Crystal record: BaAg2SiS3Se (Cmc21)

BaAg2SiS3Se was derived from BaAg2SiS3Se (Cm) by rearranging the S and Se atoms into a pattern of space group Cmc21.

Our DFT code relaxed the cell in HSE06, with our DFT code's soft PAW datasets, plane waves to 420 eV, Gaussian smearing of 0.02 eV. A copy was also relaxed with r2SCAN (our DFT code) and the machine-learned potential MACE-MPA-0.

Computing times, on virtual CPUs of a shared AMD EPYC server
Method | k-points | One run
HSE06 (our DFT code) | 4×4×3 | 88 s on 4 CPUs
r2SCAN (our DFT code) | 4×4×3 | 1.7 min on 1 CPU
mBEEF (VASP) | 4×4×3 | not given
HISS (our DFT code) | 2×2×2 | 83 s on 1 CPU
MACE-MPA-0 | n/a | under 1 s on 1 CPU
One run is the wall time to compute the 16-atom cell from scratch, at fixed geometry with those k-points, plus any analysis of its bands, orbitals and charges, which differs between methods.

The formation energy's elemental references include the S8 molecule.

The crystal is orthorhombic (Cmc21). Its primitive cell in POSCAR format:
BaAg2SiS3Se
1.0
0.0672 -4.8426 4.844
0.0663 4.9047 4.7812
-8.2035 0 0.1138
Si S Se Ag Ba
2 6 2 4 2
Direct
0.2641 0.2525 0.2463
0.7525 0.7641 0.7463
0.4486 0.4334 0.3916
0.9334 0.9486 0.8916
0.5759 0.9406 0.593
0.4406 0.0759 0.093
0.0832 0.068 0.3916
0.568 0.5832 0.8916
0.0704 0.4462 0.0916
0.9462 0.5704 0.5916
0.2707 0.7527 0.4871
0.7459 0.2639 0.9871
0.7639 0.2459 0.4871
0.2527 0.7707 0.9871
0.2645 0.2521 0.7404
0.7521 0.7645 0.2404

Method | Band gap (eV) | Formation energy (eV/atom) | Volume per atom (Å³) | Harmonic-mean electron mass (m_e)
HSE06 | 1.84 | −1.013 | 24.06 | n/a
r2SCAN | 1.25 | −1.046 | 23.86 | 0.232
MACE-MPA-0 | n/a | −0.866 | 24.27 | n/a

In HSE06 the gap is direct in this ordered cell. WC in the program GPAW disagrees on the band gap, giving 0.65 eV. PBEsol in our DFT code disagrees on the band gap, giving 0.70 eV.

At 0 K, PBEsol in our DFT code finds a vibration that is very soft or unstable.